Relaxed structures: Ru7Ir3

The amount of Mn in Ru7Ir3 was varied, by putting it in place of one Ru atom (site 6 of 7) in cells of 30 and 10 atoms. In each cell the atoms and the lattice relaxed.

Mn substituting for Ru (site 6 of 7) in Ru7Ir3 (P3m1), 4.76% Mn, relaxed in PBEsol (VASP):
{"group": "P31m", "cell": {"a": 4.672, "c": 21.366}, "sites": [["Ir", "1a", 0, 0, 0.75], ["Ir", "1a", 0, 0, 0.952], ["Ir", "2b", "1/3", "2/3", 0.75], ["Ir", "2b", "1/3", "2/3", 0.9522], ["Ir", "3c", 0, 0.3334, 0.4486], ["Mn", "1a", 0, 0, 0.1503], ["Ru", "1a", 0, 0, 0.3467], ["Ru", "1a", 0, 0, 0.5506], ["Ru", "2b", "1/3", "2/3", 0.1507], ["Ru", "2b", "1/3", "2/3", 0.3467], ["Ru", "2b", "1/3", "2/3", 0.5506], ["Ru", "3c", 0, 0.3281, 0.0542], ["Ru", "3c", 0, 0.3286, 0.2479], ["Ru", "3c", 0, 0.3331, 0.6481], ["Ru", "3c", 0, 0.3335, 0.851]]}

Mn substituting for Ru (site 6 of 7) in Ru7Ir3 (P3m1), 14.3% Mn, relaxed in PBEsol (VASP):
10
Lattice="2.687 0 0 -1.3435 2.327 0 0 0 21.2553" pbc="T T T"
Ir 0 1.551 0.958
Ru 1.344 0.776 3.127
Ir 0 1.551 5.298
Ru 1.344 0.776 7.487
Ru 0 1.551 9.573
Ir 1.344 0.776 11.76
Ru 0 1.551 13.944
Ru 1.344 0.776 16.062
Mn 0 1.551 18.056
Ru 1.344 0.776 20.012
